Relaxed structures: AgSnSe2

In AgSnSe2, one Se atom in 14 was replaced by S or Cl. All runs used one cell of 28 atoms, in which the atoms and the lattice relaxed.

S substituting for Se in AgSnSe2 (R-3m), 1 in 14, relaxed in PBE (VASP):
{"group": "R3", "cell": {"a": 10.737, "c": 19.695}, "sites": [["Ag", "3a", 0, 0, 0.2858], ["Ag", "9b", 0.0455, 0.815, 0.954], ["Ag", "9b", 0.1431, 0.4281, 0.2854], ["S", "3a", 0, 0, 0.0395], ["Se", "3a", 0, 0, 0.5384], ["Se", "9b", 0.0474, 0.8101, 0.2045], ["Se", "9b", 0.0486, 0.8085, 0.6986], ["Se", "9b", 0.1428, 0.4266, 0.0322], ["Se", "9b", 0.1435, 0.4301, 0.5385], ["Sn", "3a", 0, 0, 0.7855], ["Sn", "9b", 0.0484, 0.8095, 0.4522], ["Sn", "9b", 0.1461, 0.4329, 0.7848]]}

Cl substituting for Se in AgSnSe2 (R-3m), 1 in 14, relaxed in PBE (VASP):
{"group": "R3", "cell": {"a": 10.831, "c": 19.701}, "sites": [["Ag", "3a", 0, 0, 0.7146], ["Ag", "9b", 0.0473, 0.2361, 0.381], ["Ag", "9b", 0.1402, 0.7196, 0.7154], ["Cl", "3a", 0, 0, 0.964], ["Se", "3a", 0, 0, 0.4621], ["Se", "9b", 0.0469, 0.2381, 0.6347], ["Se", "9b", 0.0509, 0.2363, 0.126], ["Se", "9b", 0.1396, 0.713, 0.9692], ["Se", "9b", 0.1472, 0.7176, 0.4626], ["Sn", "3a", 0, 0, 0.2146], ["Sn", "9b", 0.0521, 0.2518, 0.8774], ["Sn", "9b", 0.14, 0.7095, 0.2152]]}
